Relaxed structures: HfMoSe3Te

In HfMoSe3Te, one Mo atom in 4 was replaced by V, Cr or Ta. All runs used one cell of 24 atoms, in which the atoms and the lattice relaxed.

V substituting for Mo in HfMoSe3Te (P3m1), 1 in 4, relaxed in rev-vdW-DF2 (VASP):
{"group": "P3m1", "cell": {"a": 6.972, "c": 13.305}, "sites": [["Hf", "1a", 0, 0, 0.767], ["Hf", "3d", 0, 0.5, 0.7672], ["Mo", "3d", 0.1664, 0.3328, 0.2442], ["Se", "1a", 0, 0, 0.1232], ["Se", "1a", 0, 0, 0.365], ["Se", "1c", "2/3", "1/3", 0.8925], ["Se", "3d", 0.1666, 0.3333, 0.8925], ["Se", "3d", 0.5026, 0.0052, 0.1253], ["Se", "3d", 0.5027, 0.0054, 0.3628], ["Te", "1c", "2/3", "1/3", 0.6082], ["Te", "3d", 0.1668, 0.3336, 0.6079], ["V", "1c", "2/3", "1/3", 0.2443]]}

Cr substituting for Mo in HfMoSe3Te (P3m1), 1 in 4, relaxed in rev-vdW-DF2 (VASP) (doubtful):
{"group": "P3m1", "cell": {"a": 6.942, "c": 13.379}, "sites": [["Cr", "1c", "2/3", "1/3", 0.244], ["Hf", "1a", 0, 0, 0.7665], ["Hf", "3d", 0.5, 0, 0.7668], ["Mo", "3d", 0.1658, 0.3317, 0.2439], ["Se", "1a", 0, 0, 0.122], ["Se", "1a", 0, 0, 0.3659], ["Se", "1c", "2/3", "1/3", 0.892], ["Se", "3d", 0.1666, 0.3333, 0.8921], ["Se", "3d", 0.5047, 0.0093, 0.3621], ["Se", "3d", 0.5047, 0.0095, 0.1259], ["Te", "1c", "2/3", "1/3", 0.6096], ["Te", "3d", 0.1669, 0.3337, 0.6091]]}

Ta substituting for Mo in HfMoSe3Te (P3m1), 1 in 4, relaxed in rev-vdW-DF2 (VASP):
{"group": "P3m1", "cell": {"a": 7.012, "c": 13.321}, "sites": [["Hf", "1a", 0, 0, 0.7668], ["Hf", "3d", 0.0001, 0.5001, 0.7669], ["Mo", "3d", 0.1669, 0.3338, 0.2444], ["Se", "1a", 0, 0, 0.1243], ["Se", "1a", 0, 0, 0.3641], ["Se", "1c", "2/3", "1/3", 0.8913], ["Se", "3d", 0.0035, 0.5018, 0.3657], ["Se", "3d", 0.0042, 0.5021, 0.1225], ["Se", "3d", 0.1666, 0.3331, 0.8914], ["Ta", "1c", "2/3", "1/3", 0.244], ["Te", "1c", "2/3", "1/3", 0.6093], ["Te", "3d", 0.1666, 0.3333, 0.6091]]}
